Relaxed structures: HfZr2N3

A uniaxial stress strained HfZr2N3 along [001]. Positive strain is tensile. Indices refer to the conventional cell of the ordered crystal (C2/m). On the cubic axes of the simpler crystal in which Zr and Hf aren't told apart, [001] is of the type <110>. The atoms and the rest of the lattice relaxed, so that the only stress is the imposed one.

HfZr2N3 (C2/m), relaxed in r2SCAN (VASP):
{"group": "C2/m", "cell": {"a": 14.071, "b": 3.22, "c": 6.463, "beta": 103.15}, "sites": [["Hf", "4i", 0.166, 0.5, 0.0843], ["N", "2b", 0, 0.5, 0], ["N", "2d", 0, 0.5, 0.5], ["N", "4i", 0.1663, 0, 0.3229], ["N", "4i", 0.17, 0, 0.844], ["Zr", "4i", 0.0003, 0, 0.7464], ["Zr", "4i", 0.1662, 0.5, 0.5808]]}

HfZr2N3 (C2/m), relaxed in PBEsol (VASP):
{"group": "C2/m", "cell": {"a": 13.987, "b": 3.201, "c": 6.415, "beta": 103.18}, "sites": [["Hf", "4i", 0.166, 0.5, 0.0839], ["N", "2b", 0, 0.5, 0], ["N", "2d", 0, 0.5, 0.5], ["N", "4i", 0.1664, 0, 0.3254], ["N", "4i", 0.1694, 0, 0.8417], ["Zr", "4i", 0.0003, 0, 0.7479], ["Zr", "4i", 0.1663, 0.5, 0.5817]]}

HfZr2N3 (C2/m), -1% uniaxial strain along [001], relaxed in r2SCAN (VASP):
{"group": "C2/m", "cell": {"a": 14.079, "b": 3.234, "c": 6.399, "beta": 103.02}, "sites": [["Hf", "4i", 0.1659, 0.5, 0.0842], ["N", "2b", 0, 0.5, 0], ["N", "2d", 0, 0.5, 0.5], ["N", "4i", 0.1664, 0, 0.3236], ["N", "4i", 0.17, 0, 0.8434], ["Zr", "4i", 0.0003, 0, 0.7467], ["Zr", "4i", 0.1661, 0.5, 0.581]]}

HfZr2N3 (C2/m), -1% uniaxial strain along [001], relaxed in PBEsol (VASP):
{"group": "C2/m", "cell": {"a": 13.992, "b": 3.216, "c": 6.351, "beta": 103.05}, "sites": [["Hf", "4i", 0.166, 0.5, 0.0838], ["N", "2b", 0, 0.5, 0], ["N", "2d", 0, 0.5, 0.5], ["N", "4i", 0.1665, 0, 0.3258], ["N", "4i", 0.1694, 0, 0.8413], ["Zr", "4i", 0.0003, 0, 0.748], ["Zr", "4i", 0.1662, 0.5, 0.5817]]}

HfZr2N3 (C2/m), -2% uniaxial strain along [001], relaxed in r2SCAN (VASP):
{"group": "C2/m", "cell": {"a": 14.087, "b": 3.249, "c": 6.334, "beta": 102.89}, "sites": [["Hf", "4i", 0.1659, 0.5, 0.084], ["N", "2b", 0, 0.5, 0], ["N", "2d", 0, 0.5, 0.5], ["N", "4i", 0.1665, 0, 0.3244], ["N", "4i", 0.17, 0, 0.8428], ["Zr", "4i", 0.0003, 0, 0.7471], ["Zr", "4i", 0.166, 0.5, 0.5811]]}

HfZr2N3 (C2/m), -2% uniaxial strain along [001], relaxed in PBEsol (VASP):
{"group": "C2/m", "cell": {"a": 13.997, "b": 3.231, "c": 6.287, "beta": 102.91}, "sites": [["Hf", "4i", 0.166, 0.5, 0.0838], ["N", "2b", 0, 0.5, 0], ["N", "2d", 0, 0.5, 0.5], ["N", "4i", 0.1665, 0, 0.3263], ["N", "4i", 0.1695, 0, 0.8409], ["Zr", "4i", 0.0003, 0, 0.7481], ["Zr", "4i", 0.1662, 0.5, 0.5818]]}

HfZr2N3 (C2/m), -3% uniaxial strain along [001], relaxed in r2SCAN (VASP):
{"group": "C2/m", "cell": {"a": 14.095, "b": 3.264, "c": 6.269, "beta": 102.76}, "sites": [["Hf", "4i", 0.1658, 0.5, 0.0839], ["N", "2b", 0, 0.5, 0], ["N", "2d", 0, 0.5, 0.5], ["N", "4i", 0.1666, 0, 0.325], ["N", "4i", 0.1701, 0, 0.8423], ["Zr", "4i", 0.0003, 0, 0.7474], ["Zr", "4i", 0.166, 0.5, 0.5813]]}

HfZr2N3 (C2/m), -3% uniaxial strain along [001], relaxed in PBEsol (VASP):
{"group": "C2/m", "cell": {"a": 14.001, "b": 3.247, "c": 6.223, "beta": 102.78}, "sites": [["Hf", "4i", 0.1659, 0.5, 0.0837], ["N", "2b", 0, 0.5, 0], ["N", "2d", 0, 0.5, 0.5], ["N", "4i", 0.1665, 0, 0.3268], ["N", "4i", 0.1695, 0, 0.8405], ["Zr", "4i", 0.0003, 0, 0.7483], ["Zr", "4i", 0.1662, 0.5, 0.5819]]}

HfZr2N3 (C2/m), -3% uniaxial strain along [001], other dimensions held, relaxed in r2SCAN (VASP):
{"group": "C2/m", "cell": {"a": 14.049, "b": 3.22, "c": 6.269, "beta": 102.77}, "sites": [["Hf", "4i", 0.1658, 0.5, 0.0838], ["N", "2b", 0, 0.5, 0], ["N", "2d", 0, 0.5, 0.5], ["N", "4i", 0.1666, 0, 0.3251], ["N", "4i", 0.17, 0, 0.8422], ["Zr", "4i", 0.0003, 0, 0.7477], ["Zr", "4i", 0.166, 0.5, 0.5814]]}

HfZr2N3 (C2/m), -3% uniaxial strain along [001], other dimensions held, relaxed in PBEsol (VASP):
{"group": "C2/m", "cell": {"a": 13.965, "b": 3.201, "c": 6.223, "beta": 102.8}, "sites": [["Hf", "4i", 0.1659, 0.5, 0.0836], ["N", "2b", 0, 0.5, 0], ["N", "2d", 0, 0.5, 0.5], ["N", "4i", 0.1665, 0, 0.3269], ["N", "4i", 0.1694, 0, 0.8404], ["Zr", "4i", 0.0003, 0, 0.7485], ["Zr", "4i", 0.1663, 0.5, 0.582]]}
